Monoclinic ZrTiB from first principles

ZrTiB was modelled from Zr2B (C2/m) by replacing 50% of the Zr by Ti in an ordered pattern.

Structure relaxed by r2SCAN in our DFT code. Relaxed separately: the hybrid HSE06 (our DFT code) and PBEsol (our DFT code).

Computing times, on virtual CPUs of a shared AMD EPYC server
Method | k-points | One run
r2SCAN (our DFT code) | 12×8×12 | 2.6 min on 1 CPU
PBEsol (our DFT code) | 12×8×12 | 98 s on 1 CPU
rSCAN (VASP) | 12×8×12 | not given
mBEEF (VASP) | 12×8×12 | not given
HISS (our DFT code) | 10×7×10 | 1.8 min on 6 CPUs
HSE06 (our DFT code) | 10×7×10 | 2.7 min on 6 CPUs
One run is the wall time to compute the 6-atom cell from scratch, at fixed geometry with those k-points, plus any analysis of its bands, orbitals and charges, which differs between methods.

HSE06 tends to make a metal's bands too wide and its moments too large, so a GGA is often nearer to measurement. The density of states is a broadened average over interpolated bands, and can be 20% or more from the value at the Fermi level itself.

{"space_group": "Cm (No. 8)", "abc_angstrom": [12.111, 3.153, 4.82], "angles": [90, 100.6, 90], "sites": [["B", "2a", 0.2632, 0, 0.5816], ["B", "2a", 0.7321, 0, 0.3896], ["Ti", "2a", 0.0803, 0, 0.3005], ["Zr", "2a", 0.9212, 0, 0.7088], ["Ti", "2a", 0.3449, 0, 0.175], ["Zr", "2a", 0.6583, 0, 0.8444]]}

Formation energy (eV/atom): r2SCAN gives −0.473, HSE06 gives −0.497, PBEsol gives −0.471
Volume per atom (Å³): r2SCAN gives 15.08, HSE06 gives 14.97, PBEsol gives 14.62
Bulk modulus (GPa): r2SCAN gives 137, HSE06 gives 145, PBEsol gives 139
Density of states within 0.4 eV of E_F (states/eV per atom): r2SCAN gives 0.75, HSE06 gives 0.51, PBEsol gives 0.82
Shear modulus (GPa): r2SCAN gives 79, HSE06 gives 91, PBEsol gives 77
Debye temperature from elasticity (K): r2SCAN gives 508, HSE06 gives 543, PBEsol gives 499

It has no band gap in r2SCAN, and the states at the Fermi level are mainly Ti d and Zr d. It has none in HISS or HSE06 either. The machine-learned potential SevenNet-l3i5 disagrees on the shear modulus, giving 48 GPa.

At 0 K, PBEsol finds no imaginary vibration at the zone centre. Its r2SCAN energy of mixing from Zr2B and Ti2B in the C2/m structure is +56 meV/atom.